Relaxed structures: IrMoO4

Hydrostatic pressure was applied to IrMoO4. The atoms and the lattice relaxed at each pressure.

IrMoO4 (Cmmm), spin-polarized, not the ground state, relaxed in PBE:
{"group": "Cmmm", "cell": {"a": 6.478, "b": 6.545, "c": 3.164}, "sites": [["Ir", "2c", 0, 0.5, 0.5], ["Mo", "2a", 0, 0, 0], ["O", "4g", 0.1966, 0.5, 0], ["O", "4j", 0, 0.1922, 0.5]]}

IrMoO4 (Cmmm), at 5 GPa, spin-polarized, not the ground state, relaxed in PBE:
{"group": "Cmmm", "cell": {"a": 6.43, "b": 6.494, "c": 3.152}, "sites": [["Ir", "2c", 0, 0.5, 0.5], ["Mo", "2a", 0, 0, 0], ["O", "4g", 0.1964, 0.5, 0], ["O", "4j", 0, 0.1923, 0.5]]}

IrMoO4 (Cmmm), at 10 GPa, spin-polarized, not the ground state, relaxed in PBE:
{"group": "Cmmm", "cell": {"a": 6.385, "b": 6.447, "c": 3.141}, "sites": [["Ir", "2c", 0, 0.5, 0.5], ["Mo", "2a", 0, 0, 0], ["O", "4g", 0.1961, 0.5, 0], ["O", "4j", 0, 0.1923, 0.5]]}

IrMoO4 (Cmmm), at 15 GPa, spin-polarized, not the ground state, relaxed in PBE:
{"group": "Cmmm", "cell": {"a": 6.344, "b": 6.404, "c": 3.131}, "sites": [["Ir", "2c", 0, 0.5, 0.5], ["Mo", "2a", 0, 0, 0], ["O", "4g", 0.1958, 0.5, 0], ["O", "4j", 0, 0.1923, 0.5]]}

IrMoO4 (Cmmm), at 20 GPa, spin-polarized, not the ground state, relaxed in PBE:
{"group": "Cmmm", "cell": {"a": 6.304, "b": 6.363, "c": 3.123}, "sites": [["Ir", "2c", 0, 0.5, 0.5], ["Mo", "2a", 0, 0, 0], ["O", "4g", 0.1954, 0.5, 0], ["O", "4j", 0, 0.1922, 0.5]]}
